Relaxed structures: PdAu2Ag5

The amount of Ni in PdAu2Ag5 was varied, by putting it in place of one Ag atom (site 1 of 3) in cells of 32 and 16 atoms. In each cell the atoms and the lattice relaxed.

PdAu2Ag5 (Pbam), relaxed in HSE06:
{"group": "Pbam", "cell": {"a": 5.748, "b": 11.485, "c": 4.176}, "sites": [["Ag", "2c", 0, 0.5, 0], ["Ag", "4g", 0.0034, 0.2488, 0], ["Ag", "4h", 0.2493, 0.6242, 0.5], ["Au", "4h", 0.2447, 0.8767, 0.5], ["Pd", "2a", 0, 0, 0]]}

Ni substituting for Ag (site 1 of 3) in PdAu2Ag5 (Pbam), 5% Ni, relaxed in r2SCAN:
{"group": "C2/m", "cell": {"a": 11.507, "b": 8.131, "c": 11.466, "beta": 90.63}, "sites": [["Ag", "2d", 0, 0.5, 0.5], ["Ag", "4i", 0.0002, 0.5, 0.2508], ["Ag", "4i", 0.0016, 0, 0.2532], ["Ag", "4i", 0.2466, 0.5, 0.7475], ["Ag", "4i", 0.2487, 0.5, 0.2516], ["Ag", "4i", 0.2494, 0.5, 0.9997], ["Ag", "8j", 0.1239, 0.2489, 0.8743], ["Ag", "8j", 0.126, 0.2457, 0.3769], ["Au", "8j", 0.1225, 0.2421, 0.6199], ["Au", "8j", 0.1238, 0.249, 0.1239], ["Ni", "2c", 0, 0, 0.5], ["Pd", "2a", 0, 0, 0], ["Pd", "2b", 0, 0.5, 0], ["Pd", "4i", 0.2482, 0, 0.4992]]}

Ni substituting for Ag (site 1 of 3) in PdAu2Ag5 (Pbam), 5% Ni, relaxed in PBEsol:
{"group": "C2/m", "cell": {"a": 11.391, "b": 8.006, "c": 11.371, "beta": 90.4}, "sites": [["Ag", "2d", 0, 0.5, 0.5], ["Ag", "4i", 0.0001, 0.5, 0.7493], ["Ag", "4i", 0.0009, 0, 0.2528], ["Ag", "4i", 0.2475, 0.5, 0.7478], ["Ag", "4i", 0.2484, 0.5, 0.2517], ["Ag", "4i", 0.2495, 0.5, 0.9998], ["Ag", "8j", 0.1243, 0.249, 0.8744], ["Ag", "8j", 0.1252, 0.2458, 0.377], ["Au", "8j", 0.1234, 0.2433, 0.6204], ["Au", "8j", 0.1236, 0.2491, 0.1241], ["Ni", "2c", 0, 0, 0.5], ["Pd", "2a", 0, 0, 0], ["Pd", "2b", 0, 0.5, 0], ["Pd", "4i", 0.2484, 0, 0.4993]]}

Ni substituting for Ag (site 1 of 3) in PdAu2Ag5 (Pbam), 5% Ni, relaxed in HSE06:
{"group": "C2/m", "cell": {"a": 11.539, "b": 8.222, "c": 11.472, "beta": 90.55}, "sites": [["Ag", "2d", 0, 0.5, 0.5], ["Ag", "4i", 0.0003, 0.5, 0.2504], ["Ag", "4i", 0.0015, 0, 0.2533], ["Ag", "4i", 0.2468, 0.5, 0.7474], ["Ag", "4i", 0.2487, 0.5, 0.2517], ["Ag", "4i", 0.2494, 0.5, 0.9997], ["Ag", "8j", 0.1237, 0.2488, 0.8745], ["Ag", "8j", 0.126, 0.2455, 0.3771], ["Au", "8j", 0.1228, 0.2422, 0.6201], ["Au", "8j", 0.1237, 0.2489, 0.1238], ["Ni", "2c", 0, 0, 0.5], ["Pd", "2a", 0, 0, 0], ["Pd", "2b", 0, 0.5, 0], ["Pd", "4i", 0.2487, 0, 0.4994]]}

Ni substituting for Ag (site 1 of 3) in PdAu2Ag5 (Pbam), 10% Ni, relaxed in r2SCAN:
16
Lattice="0 0 4.0279 5.7273 0.0877 0 0.1758 11.4813 0" pbc="T T T"
Pd 0 0 0
Ag 2.864 0.044 0
Ag 2.862 2.953 0
Ag 5.738 3.025 0
Ni 0.088 5.741 0
Pd 2.952 5.785 0
Ag 0.165 8.544 0
Ag 3.042 8.616 0
Ag 1.424 1.479 2.014
Au 4.318 1.494 2.014
Au 1.41 4.438 2.014
Ag 4.324 4.397 2.014
Au 4.493 7.131 2.014
Ag 1.579 7.172 2.014
Au 1.585 10.075 2.014
Ag 4.479 10.09 2.014

Ni substituting for Ag (site 1 of 3) in PdAu2Ag5 (Pbam), 10% Ni, relaxed in PBEsol:
16
Lattice="0 0 3.9867 5.6609 0.0702 0 0.1407 11.3533 0" pbc="T T T"
Pd 0 0 0
Ag 2.83 0.035 0
Ag 2.833 2.908 0
Ag 5.673 2.968 0
Ni 0.07 5.677 0
Pd 2.901 5.712 0
Ag 0.129 8.455 0
Ag 2.968 8.516 0
Ag 1.411 1.457 1.993
Au 4.268 1.466 1.993
Ag 4.277 4.339 1.993
Au 1.401 4.37 1.993
Ag 1.524 7.084 1.993
Au 4.4 7.053 1.993
Au 1.533 9.957 1.993
Ag 4.391 9.967 1.993

Ni substituting for Ag (site 1 of 3) in PdAu2Ag5 (Pbam), 10% Ni, relaxed in HSE06:
16
Lattice="0 0 4.0546 5.7533 0.1032 0 0.2072 11.5089 0" pbc="T T T"
Pd 0 0 0
Ag 2.877 0.052 0
Ag 2.884 2.971 0
Ag 5.772 3.048 0
Ni 0.104 5.754 0
Pd 2.98 5.806 0
Ag 0.189 8.564 0
Ag 3.076 8.641 0
Ag 1.432 1.484 2.027
Au 4.343 1.508 2.027
Au 1.431 4.448 2.027
Ag 4.357 4.424 2.027
Ag 1.604 7.188 2.027
Au 4.53 7.164 2.027
Au 1.618 10.104 2.027
Ag 4.529 10.128 2.027
